Relaxed structures: Pt4Se7Te

Biaxial strain was applied to Pt4Se7Te in the (001) plane. Positive strain is tensile. Indices refer to the conventional cell of the ordered crystal (Cm). On the hexagonal axes of the simpler crystal in which Se and Te aren't told apart, (001) is of the type {10-10}. The atoms and the rest of the lattice relaxed, so that the only stress is the imposed one.

Pt4Se7Te (Cm), relaxed in r2SCAN+D3(BJ) (VASP):
{"group": "Cm", "cell": {"a": 10.387, "b": 7.547, "c": 8.337, "beta": 128.37}, "sites": [["Pt", "2a", 0.0006, 0, 0.5002], ["Pt", "2a", 0.0022, 0.5, 0.5039], ["Pt", "4b", 0.2506, 0.2528, 0.998], ["Se", "2a", 0.2113, 0.5, 0.1656], ["Se", "2a", 0.29, 0, 0.8336], ["Se", "2a", 0.2985, 0.5, 0.8315], ["Se", "4b", 0.0386, 0.2517, 0.3333], ["Se", "4b", 0.4624, 0.2494, 0.6683], ["Te", "2a", 0.1943, 0, 0.1661]]}

Pt4Se7Te (Cm), relaxed in rev-vdW-DF2 (VASP):
{"group": "Cm", "cell": {"a": 10.07, "b": 7.641, "c": 8.299, "beta": 127.13}, "sites": [["Pt", "2a", 0.4976, 0, 0.4958], ["Pt", "2a", 0.4996, 0.5, 0.4997], ["Pt", "4b", 0.2492, 0.2471, 0.0022], ["Se", "2a", 0.1982, 0, 0.1691], ["Se", "2a", 0.2057, 0.5, 0.1668], ["Se", "2a", 0.2932, 0, 0.8344], ["Se", "4b", 0.0419, 0.2504, 0.3315], ["Se", "4b", 0.4573, 0.2484, 0.6666], ["Te", "2a", 0.3088, 0.5, 0.8336]]}

Pt4Se7Te (Cm), -0.8% biaxial strain in the (001) plane, relaxed in r2SCAN+D3(BJ) (VASP):
{"group": "Cm", "cell": {"a": 10.303, "b": 7.487, "c": 8.325, "beta": 127.91}, "sites": [["Pt", "2a", 0.0004, 0.5, 0.4998], ["Pt", "2a", 0.4983, 0.5, 0.4961], ["Pt", "4b", 0.2526, 0.2528, 0.0021], ["Se", "2a", 0.0446, 0.5, 0.8348], ["Se", "2a", 0.4574, 0, 0.1661], ["Se", "2a", 0.4678, 0.5, 0.1679], ["Se", "4b", 0.2062, 0.2482, 0.6663], ["Se", "4b", 0.2932, 0.2505, 0.3321], ["Te", "2a", 0.0274, 0, 0.8344]]}

Pt4Se7Te (Cm), -0.8% biaxial strain in the (001) plane, relaxed in rev-vdW-DF2 (VASP):
{"group": "Cm", "cell": {"a": 9.99, "b": 7.58, "c": 8.302, "beta": 126.76}, "sites": [["Pt", "2a", 0.0019, 0, 0.5042], ["Pt", "2a", 0.4999, 0, 0.5003], ["Pt", "4b", 0.247, 0.2471, 0.9978], ["Se", "2a", 0.0282, 0, 0.8311], ["Se", "2a", 0.0378, 0.5, 0.8334], ["Se", "2a", 0.4599, 0, 0.1653], ["Se", "4b", 0.2114, 0.2496, 0.6682], ["Se", "4b", 0.2898, 0.2517, 0.3337], ["Te", "2a", 0.4759, 0.5, 0.1661]]}

Pt4Se7Te (Cm), -1.6% biaxial strain in the (001) plane, relaxed in r2SCAN+D3(BJ) (VASP):
{"group": "Cm", "cell": {"a": 10.22, "b": 7.426, "c": 8.291, "beta": 127.23}, "sites": [["Pt", "2a", 0.0017, 0, 0.5039], ["Pt", "2a", 0.4996, 0, 0.5002], ["Pt", "4b", 0.2473, 0.2472, 0.9979], ["Se", "2a", 0.0312, 0, 0.8327], ["Se", "2a", 0.0415, 0.5, 0.8342], ["Se", "2a", 0.4564, 0, 0.1648], ["Se", "4b", 0.2077, 0.2495, 0.6675], ["Se", "4b", 0.293, 0.2519, 0.3341], ["Te", "2a", 0.4734, 0.5, 0.165]]}

Pt4Se7Te (Cm), -1.6% biaxial strain in the (001) plane, relaxed in rev-vdW-DF2 (VASP):
{"group": "Cm", "cell": {"a": 9.91, "b": 7.519, "c": 8.275, "beta": 126.09}, "sites": [["Pt", "2a", 0.0019, 0, 0.5043], ["Pt", "2a", 0.5, 0, 0.5003], ["Pt", "4b", 0.2469, 0.247, 0.9978], ["Se", "2a", 0.0273, 0, 0.8313], ["Se", "2a", 0.0367, 0.5, 0.8336], ["Se", "2a", 0.461, 0, 0.165], ["Se", "4b", 0.2123, 0.2497, 0.668], ["Se", "4b", 0.289, 0.2517, 0.334], ["Te", "2a", 0.4766, 0.5, 0.1659]]}

Pt4Se7Te (Cm), -2.4% biaxial strain in the (001) plane, relaxed in r2SCAN+D3(BJ) (VASP):
{"group": "Cm", "cell": {"a": 10.138, "b": 7.366, "c": 8.26, "beta": 126.57}, "sites": [["Pt", "2a", 0.0004, 0.5, 0.4998], ["Pt", "2a", 0.4983, 0.5, 0.496], ["Pt", "4b", 0.2527, 0.2529, 0.0021], ["Se", "2a", 0.0424, 0.5, 0.8355], ["Se", "2a", 0.4596, 0, 0.1655], ["Se", "2a", 0.4698, 0.5, 0.1668], ["Se", "4b", 0.208, 0.248, 0.6656], ["Se", "4b", 0.2913, 0.2505, 0.3328], ["Te", "2a", 0.0257, 0, 0.8354]]}

Pt4Se7Te (Cm), -2.4% biaxial strain in the (001) plane, relaxed in rev-vdW-DF2 (VASP):
{"group": "Cm", "cell": {"a": 9.83, "b": 7.458, "c": 8.254, "beta": 125.45}, "sites": [["Pt", "2a", 0, 0.5, 0.5003], ["Pt", "2a", 0.0019, 0, 0.5043], ["Pt", "4b", 0.2469, 0.247, 0.9977], ["Se", "2a", 0.0262, 0, 0.831], ["Se", "2a", 0.0356, 0.5, 0.8336], ["Se", "2a", 0.4622, 0, 0.1651], ["Se", "4b", 0.2135, 0.2497, 0.668], ["Se", "4b", 0.288, 0.2518, 0.3341], ["Te", "2a", 0.4774, 0.5, 0.1659]]}

Pt4Se7Te (Cm), -2.4% biaxial strain in the (001) plane, other dimensions held, relaxed in r2SCAN+D3(BJ) (VASP):
{"group": "Cm", "cell": {"a": 10.137, "b": 7.366, "c": 8.26, "beta": 127.69}, "sites": [["Pt", "2a", 0.0006, 0, 0.5002], ["Pt", "2a", 0.0021, 0.5, 0.5041], ["Pt", "4b", 0.2507, 0.253, 0.9978], ["Se", "2a", 0.2075, 0.5, 0.1677], ["Se", "2a", 0.2937, 0, 0.8313], ["Se", "2a", 0.3022, 0.5, 0.8294], ["Se", "4b", 0.0421, 0.252, 0.3315], ["Se", "4b", 0.4588, 0.2497, 0.6704], ["Te", "2a", 0.1909, 0, 0.168]]}

Pt4Se7Te (Cm), -2.4% biaxial strain in the (001) plane, other dimensions held, relaxed in rev-vdW-DF2 (VASP):
{"group": "Cm", "cell": {"a": 9.829, "b": 7.458, "c": 8.226, "beta": 126.46}, "sites": [["Pt", "2a", 0.4977, 0, 0.4954], ["Pt", "2a", 0.4998, 0.5, 0.4997], ["Pt", "4b", 0.2491, 0.2469, 0.0024], ["Se", "2a", 0.1952, 0, 0.1719], ["Se", "2a", 0.202, 0.5, 0.1692], ["Se", "2a", 0.297, 0, 0.8321], ["Se", "4b", 0.0456, 0.2502, 0.3293], ["Se", "4b", 0.4539, 0.248, 0.6684], ["Te", "2a", 0.3112, 0.5, 0.8313]]}
